Relaxed structures: Hf3N4

In Hf3N4, one Hf atom in 12 was replaced by Na, Mo or W. All runs used one cell of 28 atoms, in which the atoms and the lattice relaxed.

Na substituting for Hf in Hf3N4 (I-43d), 1 in 12, relaxed in r2SCAN:
{"group": "P-4", "cell": {"a": 6.716, "c": 6.755}, "sites": [["Hf", "1a", 0, 0, 0], ["Hf", "2g", 0, 0.5, 0.2378], ["Hf", "4h", 0.1263, 0.2324, 0.6383], ["Hf", "4h", 0.2526, 0.6155, 0.8688], ["N", "4h", 0.0623, 0.3165, 0.9408], ["N", "4h", 0.0833, 0.1809, 0.3078], ["N", "4h", 0.1092, 0.546, 0.5585], ["N", "4h", 0.3118, 0.5738, 0.1846], ["Na", "1d", 0.5, 0.5, 0.5]]}

Na substituting for Hf in Hf3N4 (I-43d), 1 in 12, relaxed in PBEsol:
{"group": "P-4", "cell": {"a": 6.677, "c": 6.704}, "sites": [["Hf", "1a", 0, 0, 0], ["Hf", "2g", 0, 0.5, 0.2346], ["Hf", "4h", 0.1298, 0.2314, 0.6378], ["Hf", "4h", 0.2524, 0.6157, 0.8689], ["N", "4h", 0.0657, 0.3196, 0.9428], ["N", "4h", 0.0857, 0.1789, 0.305], ["N", "4h", 0.105, 0.5469, 0.5567], ["N", "4h", 0.3145, 0.5759, 0.1873], ["Na", "1d", 0.5, 0.5, 0.5]]}

Mo substituting for Hf in Hf3N4 (I-43d), 1 in 12, relaxed in r2SCAN:
{"group": "P-4", "cell": {"a": 6.727, "c": 6.578}, "sites": [["Hf", "1a", 0, 0, 0], ["Hf", "2g", 0, 0.5, 0.2482], ["Hf", "4h", 0.145, 0.2502, 0.6176], ["Hf", "4h", 0.2473, 0.6262, 0.8699], ["Mo", "1d", 0.5, 0.5, 0.5], ["N", "4h", 0.0693, 0.1855, 0.3059], ["N", "4h", 0.07, 0.3187, 0.94], ["N", "4h", 0.1798, 0.5616, 0.5559], ["N", "4h", 0.3227, 0.5651, 0.1999]]}

Mo substituting for Hf in Hf3N4 (I-43d), 1 in 12, relaxed in PBEsol:
{"group": "P-4", "cell": {"a": 6.671, "c": 6.534}, "sites": [["Hf", "1a", 0, 0, 0], ["Hf", "2g", 0, 0.5, 0.2486], ["Hf", "4h", 0.1416, 0.25, 0.6183], ["Hf", "4h", 0.2479, 0.6252, 0.8702], ["Mo", "1d", 0.5, 0.5, 0.5], ["N", "4h", 0.0731, 0.1803, 0.3024], ["N", "4h", 0.074, 0.323, 0.9443], ["N", "4h", 0.1763, 0.564, 0.5521], ["N", "4h", 0.3269, 0.5687, 0.2041]]}

W substituting for Hf in Hf3N4 (I-43d), 1 in 12, relaxed in r2SCAN:
{"group": "P-4", "cell": {"a": 6.733, "c": 6.567}, "sites": [["Hf", "1a", 0, 0, 0], ["Hf", "2g", 0, 0.5, 0.2488], ["Hf", "4h", 0.1468, 0.2502, 0.6168], ["Hf", "4h", 0.2465, 0.6272, 0.8712], ["N", "4h", 0.0694, 0.1857, 0.3058], ["N", "4h", 0.0706, 0.3188, 0.9401], ["N", "4h", 0.181, 0.5607, 0.5563], ["N", "4h", 0.3233, 0.5639, 0.201], ["W", "1d", 0.5, 0.5, 0.5]]}

W substituting for Hf in Hf3N4 (I-43d), 1 in 12, relaxed in PBEsol:
{"group": "P-4", "cell": {"a": 6.676, "c": 6.527}, "sites": [["Hf", "1a", 0, 0, 0], ["Hf", "2g", 0, 0.5, 0.2494], ["Hf", "4h", 0.1427, 0.2498, 0.6181], ["Hf", "4h", 0.2471, 0.6259, 0.8716], ["N", "4h", 0.0732, 0.1804, 0.3025], ["N", "4h", 0.0743, 0.3231, 0.9443], ["N", "4h", 0.1777, 0.5628, 0.5525], ["N", "4h", 0.3274, 0.5675, 0.2049], ["W", "1d", 0.5, 0.5, 0.5]]}
